Relaxed structures: Na3Cl2I

In Na3Cl2I, one I atom in 4 was replaced by S, Se or Te. All runs used one cell of 24 atoms, in which the atoms and the lattice relaxed.

S substituting for I in Na3Cl2I (P-3m1), 1 in 4, spin-polarized, relaxed in PBE (GPAW):
{"group": "P-3m1", "cell": {"a": 8.271, "c": 10.415}, "sites": [["Cl", "2d", "1/3", "2/3", 0.6555], ["Cl", "6i", 0.1661, 0.3322, 0.3463], ["I", "3e", 0, 0.5, 0], ["Na", "1b", 0, 0, 0.5], ["Na", "2d", "1/3", "2/3", 0.2002], ["Na", "3f", 0, 0.5, 0.5], ["Na", "6i", 0.1559, 0.3119, 0.8124], ["S", "1a", 0, 0, 0]]}

Se substituting for I in Na3Cl2I (P-3m1), 1 in 4, spin-polarized, relaxed in PBE (GPAW):
{"group": "P-3m1", "cell": {"a": 8.275, "c": 10.49}, "sites": [["Cl", "2d", "1/3", "2/3", 0.6557], ["Cl", "6i", 0.1669, 0.3338, 0.3479], ["I", "3e", 0, 0.5, 0], ["Na", "1b", 0, 0, 0.5], ["Na", "2d", "1/3", "2/3", 0.1992], ["Na", "3f", 0, 0.5, 0.5], ["Na", "6i", 0.1592, 0.3184, 0.8081], ["Se", "1a", 0, 0, 0]]}

Te substituting for I in Na3Cl2I (P-3m1), 1 in 4, spin-polarized, relaxed in PBE (GPAW):
{"group": "P-3m1", "cell": {"a": 8.318, "c": 10.59}, "sites": [["Cl", "2d", "1/3", "2/3", 0.6545], ["Cl", "6i", 0.168, 0.3361, 0.3501], ["I", "3e", 0, 0.5, 0], ["Na", "1b", 0, 0, 0.5], ["Na", "2d", "1/3", "2/3", 0.1971], ["Na", "3f", 0, 0.5, 0.5], ["Na", "6i", 0.1643, 0.3287, 0.8014], ["Te", "1a", 0, 0, 0]]}
